Relaxed structures: KBiS2

Films of KBiS2 were cut with (10-10) or (11-20) faces. Each has the bulk's composition, and bare surfaces. Indices refer to the conventional cell of the ordered crystal (P-3m1). The in-plane lattice was held at the bulk's, and all atoms relaxed.

The (10-10) surface of KBiS2 (P-3m1), 10.5 Å film, relaxed in HSE06 (VASP):
12
Lattice="4.0897 0 0 0 7.6087 0 0 0 22.3656" pbc="T T F"
S 0 1.998 6.77
K 2.045 7.322 7.495
Bi 2.045 3.462 7.728
S 0 5.327 8.874
S 2.045 2.204 9.994
K 0 0 11.183
Bi 0 3.804 11.183
S 2.045 5.405 12.372
S 0 2.282 13.492
Bi 2.045 4.147 14.638
K 2.045 0.287 14.87
S 0 5.611 15.596

The (10-10) surface of KBiS2 (P-3m1), 10.5 Å film, relaxed in PBEsol (GPAW):
12
Lattice="4.0552 0 0 0 7.5211 0 0 0 22.3656" pbc="T T F"
S 0 1.979 6.766
K 2.028 7.271 7.537
Bi 2.028 3.456 7.739
S 0 5.295 8.885
S 2.028 2.151 9.999
K 0 0 11.183
Bi 0 3.761 11.183
S 2.028 5.37 12.366
S 0 2.226 13.48
Bi 2.028 4.065 14.627
K 2.028 0.25 14.829
S 0 5.542 15.599

The (11-20) surface of KBiS2 (P-3m1), 8.1 Å film, relaxed in HSE06 (VASP):
16
Lattice="7.6087 0 0 0 7.0836 0 0 0 19.0831" pbc="T T F"
K 0 3.542 6.259
S 5.387 1.231 6.538
S 2.221 5.852 6.538
Bi 3.804 3.542 6.685
Bi 3.804 0 8.145
S 2.192 2.389 8.274
S 5.417 4.695 8.274
K 0 0 8.433
K 0 3.542 10.65
S 5.417 1.153 10.809
S 2.192 5.931 10.809
Bi 3.804 3.542 10.938
Bi 3.804 0 12.398
S 2.221 2.31 12.546
S 5.387 4.773 12.546
K 0 0 12.824

The (11-20) surface of KBiS2 (P-3m1), 8.1 Å film, relaxed in PBEsol (GPAW):
16
Lattice="7.5211 0 0 0 7.0239 0 0 0 19.0831" pbc="T T F"
K 0 3.512 6.335
S 5.355 1.235 6.59
S 2.166 5.789 6.59
Bi 3.761 3.512 6.738
Bi 3.761 0 8.231
S 2.148 2.371 8.367
S 5.373 4.653 8.367
K 0 0 8.457
K 0 3.512 10.626
S 5.373 1.141 10.716
S 2.148 5.883 10.716
Bi 3.761 3.512 10.852
Bi 3.761 0 12.345
S 2.166 2.277 12.493
S 5.355 4.747 12.493
K 0 0 12.748

The (11-20) surface of KBiS2 (P-3m1), 8.1 Å film, relaxed in r2SCAN (VASP):
16
Lattice="7.5905 0 0 0 7.0944 0 0 0 19.0831" pbc="T T F"
K 0 3.547 6.245
S 5.396 1.238 6.553
S 2.194 5.856 6.553
Bi 3.795 3.547 6.694
Bi 3.795 0 8.166
S 2.169 2.391 8.295
S 5.421 4.703 8.295
K 0 0 8.476
K 0 3.547 10.608
S 5.421 1.156 10.789
S 2.169 5.939 10.789
Bi 3.795 3.547 10.917
Bi 3.795 0 12.389
S 2.194 2.309 12.53
S 5.396 4.786 12.53
K 0 0 12.838
